Relaxed structures: AlB4N5

Biaxial strain was applied to AlB4N5 in the (001) plane. Positive strain is tensile. The atoms and the rest of the lattice relaxed, so that the only stress is the imposed one.

AlB4N5 (I-4m2), relaxed in TPSS (VASP):
{"group": "I-4m2", "cell": {"a": 2.654, "c": 19.243}, "sites": [["Al", "2a", 0, 0, 0], ["B", "4e", 0, 0, 0.2037], ["B", "4e", 0, 0, 0.3894], ["N", "2c", 0, 0.5, 0.25], ["N", "4f", 0, 0.5, 0.0647], ["N", "4f", 0, 0.5, 0.6573]]}

AlB4N5 (I-4m2), -0.75% biaxial strain in the (001) plane, relaxed in r2SCAN (our DFT code):
{"group": "I-4m2", "cell": {"a": 2.625, "c": 19.218}, "sites": [["Al", "2a", 0, 0, 0], ["B", "4e", 0, 0, 0.2036], ["B", "4e", 0, 0, 0.3895], ["N", "2c", 0, 0.5, 0.25], ["N", "4f", 0, 0.5, 0.0645], ["N", "4f", 0, 0.5, 0.6573]]}

AlB4N5 (I-4m2), -0.75% biaxial strain in the (001) plane, relaxed in PBEsol (our DFT code):
{"group": "I-4m2", "cell": {"a": 2.62, "c": 19.234}, "sites": [["Al", "2a", 0, 0, 0], ["B", "4e", 0, 0, 0.2037], ["B", "4e", 0, 0, 0.3892], ["N", "2c", 0, 0.5, 0.25], ["N", "4f", 0, 0.5, 0.0652], ["N", "4f", 0, 0.5, 0.6575]]}

AlB4N5 (I-4m2), -0.75% biaxial strain in the (001) plane, relaxed in TPSS (VASP):
{"group": "I-4m2", "cell": {"a": 2.634, "c": 19.315}, "sites": [["Al", "2a", 0, 0, 0], ["B", "4e", 0, 0, 0.2037], ["B", "4e", 0, 0, 0.3894], ["N", "2c", 0, 0.5, 0.25], ["N", "4f", 0, 0.5, 0.0647], ["N", "4f", 0, 0.5, 0.6574]]}

AlB4N5 (I-4m2), -1.5% biaxial strain in the (001) plane, relaxed in r2SCAN (our DFT code):
{"group": "I-4m2", "cell": {"a": 2.605, "c": 19.285}, "sites": [["Al", "2a", 0, 0, 0], ["B", "4e", 0, 0, 0.2036], ["B", "4e", 0, 0, 0.3895], ["N", "2c", 0, 0.5, 0.25], ["N", "4f", 0, 0.5, 0.0646], ["N", "4f", 0, 0.5, 0.6573]]}

AlB4N5 (I-4m2), -1.5% biaxial strain in the (001) plane, relaxed in PBEsol (our DFT code):
{"group": "I-4m2", "cell": {"a": 2.601, "c": 19.306}, "sites": [["Al", "2a", 0, 0, 0], ["B", "4e", 0, 0, 0.2037], ["B", "4e", 0, 0, 0.3892], ["N", "2c", 0, 0.5, 0.25], ["N", "4f", 0, 0.5, 0.0652], ["N", "4f", 0, 0.5, 0.6575]]}

AlB4N5 (I-4m2), -1.5% biaxial strain in the (001) plane, relaxed in TPSS (VASP):
{"group": "I-4m2", "cell": {"a": 2.614, "c": 19.386}, "sites": [["Al", "2a", 0, 0, 0], ["B", "4e", 0, 0, 0.2037], ["B", "4e", 0, 0, 0.3894], ["N", "2c", 0, 0.5, 0.25], ["N", "4f", 0, 0.5, 0.0648], ["N", "4f", 0, 0.5, 0.6574]]}

AlB4N5 (I-4m2), -2.25% biaxial strain in the (001) plane, relaxed in r2SCAN (our DFT code):
{"group": "I-4m2", "cell": {"a": 2.585, "c": 19.352}, "sites": [["Al", "2a", 0, 0, 0], ["B", "4e", 0, 0, 0.2036], ["B", "4e", 0, 0, 0.3895], ["N", "2c", 0, 0.5, 0.25], ["N", "4f", 0, 0.5, 0.0646], ["N", "4f", 0, 0.5, 0.6573]]}

AlB4N5 (I-4m2), -2.25% biaxial strain in the (001) plane, relaxed in PBEsol (our DFT code):
{"group": "I-4m2", "cell": {"a": 2.581, "c": 19.377}, "sites": [["Al", "2a", 0, 0, 0], ["B", "4e", 0, 0, 0.2037], ["B", "4e", 0, 0, 0.3892], ["N", "2c", 0, 0.5, 0.25], ["N", "4f", 0, 0.5, 0.0652], ["N", "4f", 0, 0.5, 0.6575]]}

AlB4N5 (I-4m2), -2.25% biaxial strain in the (001) plane, relaxed in TPSS (VASP):
{"group": "I-4m2", "cell": {"a": 2.594, "c": 19.456}, "sites": [["Al", "2a", 0, 0, 0], ["B", "4e", 0, 0, 0.2037], ["B", "4e", 0, 0, 0.3894], ["N", "2c", 0, 0.5, 0.25], ["N", "4f", 0, 0.5, 0.0648], ["N", "4f", 0, 0.5, 0.6574]]}

AlB4N5 (I-4m2), -2.25% biaxial strain in the (001) plane, other dimensions held, relaxed in r2SCAN (our DFT code):
{"group": "I-4m2", "cell": {"a": 2.585, "c": 19.149}, "sites": [["Al", "2a", 0, 0, 0], ["B", "4e", 0, 0, 0.2036], ["B", "4e", 0, 0, 0.3895], ["N", "2c", 0, 0.5, 0.25], ["N", "4f", 0, 0.5, 0.0647], ["N", "4f", 0, 0.5, 0.6573]]}

AlB4N5 (I-4m2), -2.25% biaxial strain in the (001) plane, other dimensions held, relaxed in PBEsol (our DFT code):
{"group": "I-4m2", "cell": {"a": 2.581, "c": 19.161}, "sites": [["Al", "2a", 0, 0, 0], ["B", "4e", 0, 0, 0.2038], ["B", "4e", 0, 0, 0.3891], ["N", "2c", 0, 0.5, 0.25], ["N", "4f", 0, 0.5, 0.0653], ["N", "4f", 0, 0.5, 0.6575]]}

AlB4N5 (I-4m2), -2.25% biaxial strain in the (001) plane, other dimensions held, relaxed in TPSS (VASP):
{"group": "I-4m2", "cell": {"a": 2.594, "c": 19.243}, "sites": [["Al", "2a", 0, 0, 0], ["B", "4e", 0, 0, 0.2037], ["B", "4e", 0, 0, 0.3893], ["N", "2c", 0, 0.5, 0.25], ["N", "4f", 0, 0.5, 0.0649], ["N", "4f", 0, 0.5, 0.6574]]}
